Relaxed structures: IrAl

Films of IrAl with (110) faces were cut to different thicknesses. Each has the bulk's composition, and bare surfaces. The in-plane lattice was held at the bulk's, and all atoms relaxed.

The (110) surface of IrAl (Pm-3m), 4.2 Å film, relaxed in PBEsol:
4
Lattice="2.9891 0 0 0 4.2273 0 0 0 15.114" pbc="T T F"
Al 0 2.114 6.441
Ir 1.495 0 6.566
Ir 1.495 2.114 8.548
Al 0 0 8.673

The (110) surface of IrAl (Pm-3m), 8.5 Å film, relaxed in PBEsol:
8
Lattice="2.9891 0 0 0 4.2273 0 0 0 19.342" pbc="T T F"
Al 0 2.114 6.389
Ir 1.495 0 6.596
Al 0 0 8.593
Ir 1.495 2.114 8.656
Ir 1.495 0 10.686
Al 0 2.114 10.749
Ir 1.495 2.114 12.746
Al 0 0 12.953

The (110) surface of IrAl (Pm-3m), 12.7 Å film, relaxed in PBEsol:
12
Lattice="2.9891 0 0 0 4.2273 0 0 0 23.57" pbc="T T F"
Al 0 2.114 6.37
Ir 1.495 0 6.606
Al 0 0 8.588
Ir 1.495 2.114 8.668
Ir 1.495 0 10.739
Al 0 2.114 10.723
Al 0 0 12.847
Ir 1.495 2.114 12.831
Ir 1.495 0 14.902
Al 0 2.114 14.982
Ir 1.495 2.114 16.964
Al 0 0 17.2

The (110) surface of IrAl (Pm-3m), 16.9 Å film, relaxed in PBEsol:
16
Lattice="2.9891 0 0 0 4.2273 0 0 0 27.798" pbc="T T F"
Al 0 2.114 6.362
Ir 1.495 0 6.607
Al 0 0 8.585
Ir 1.495 2.114 8.675
Al 0 2.114 10.717
Ir 1.495 0 10.754
Al 0 0 12.839
Ir 1.495 2.114 12.851
Ir 1.495 0 14.947
Al 0 2.114 14.959
Ir 1.495 2.114 17.044
Al 0 0 17.081
Ir 1.495 0 19.123
Al 0 2.114 19.213
Ir 1.495 2.114 21.191
Al 0 0 21.436
